Relaxed structures: Sr2GaTaO6

In Sr2GaTaO6, every Sr atom was replaced by Ca or Ba. Each began in the structure of Sr2GaTaO6, and the atoms and the lattice relaxed within its symmetry.

Sr2GaTaO6 (I4/m), relaxed in LDA (GPAW):
{"group": "I4/m", "cell": {"a": 5.501, "c": 7.886}, "sites": [["Ga", "2a", 0, 0, 0], ["O", "4e", 0, 0, 0.2513], ["O", "8h", 0.2114, 0.2866, 0.5], ["Sr", "4d", 0, 0.5, 0.25], ["Ta", "2b", 0, 0, 0.5]]}

Ca2GaTaO6 (I4/m), held on the lattice of Sr2GaTaO6, relaxed in PBEsol (VASP):
{"group": "I4/m", "cell": {"a": 5.549, "c": 7.935}, "sites": [["Ca", "4d", 0, 0.5, 0.25], ["Ga", "2a", 0, 0, 0], ["O", "4e", 0, 0, 0.2495], ["O", "8h", 0.1891, 0.3074, 0.5], ["Ta", "2b", 0, 0, 0.5]]}
